Computed properties of Sr2MnNiO6 (P4/mmm)

Sr2MnNiO6 was modelled from Sr2MnFeO6 (P4/mmm; itself made from SrFeO3 by substitution) by replacing Fe by Ni.

Method
PBEsol: plane-wave DFT (VASP), gave the structure
HSEsol: hybrid DFT (VASP), at the PBEsol geometry
SevenNet-l3i5: machine-learned potential, relaxed for itself

Computing times, on virtual CPUs of a shared server
Method | k-points | One run
PBEsol (VASP) | 8×8×4 | 4.2 min on 8 CPUs
HSEsol (VASP) | 5×5×2 | 50 min on 16 CPUs
SevenNet-l3i5 | n/a | under 1 s on 1 CPU
One run is the wall time to compute the 10-atom cell from scratch, at fixed geometry with those k-points, plus any analysis of its bands, orbitals and charges, which differs between methods.

The density of states is a broadened average over interpolated bands, and can be 20% or more from the value at the Fermi level itself. The formation energy's elemental references include antiferromagnetic fcc Mn. The spins were started parallel, and another order may lie lower.

Structure
data_Sr2MnNiO6
_symmetry_space_group_name_H-M 'P4/mmm'
_symmetry_Int_Tables_number 123
_cell_length_a 3.796
_cell_length_b 3.796
_cell_length_c 7.477
_cell_angle_alpha 90
_cell_angle_beta 90
_cell_angle_gamma 90
loop_
_atom_site_label
_atom_site_fract_x
_atom_site_fract_y
_atom_site_fract_z
O1 0.5 0.5 0.2527
O2 0 0.5 0
O3 0 0.5 0.5
Mn1 0.5 0.5 0.5
Ni1 0.5 0.5 0
Sr1 0 0 0.2428

Properties
Property | Method and value
Formation energy (eV/atom) | PBEsol gives −1.995
Spin moment per atom (μB) | PBEsol gives 0.24, HSEsol gives 0.37
Volume per atom (Å³) | PBEsol gives 10.77, SevenNet-l3i5 gives 11.74
Bulk modulus (GPa) | SevenNet-l3i5 gives 116
Density of states at E_F (states/eV per atom) | PBEsol gives 0.78

It has no band gap in PBEsol, and the states at the Fermi level are mainly O p, Ni d and Mn d. With 11×11×5 k-points in place of 8×8×4, PBEsol gives a spin moment per atom of 0.21 μB.

Stability
At 0 K, SevenNet-l3i5 finds it unstable, with imaginary vibration in a supercell of 40 atoms (down to 216i cm⁻¹).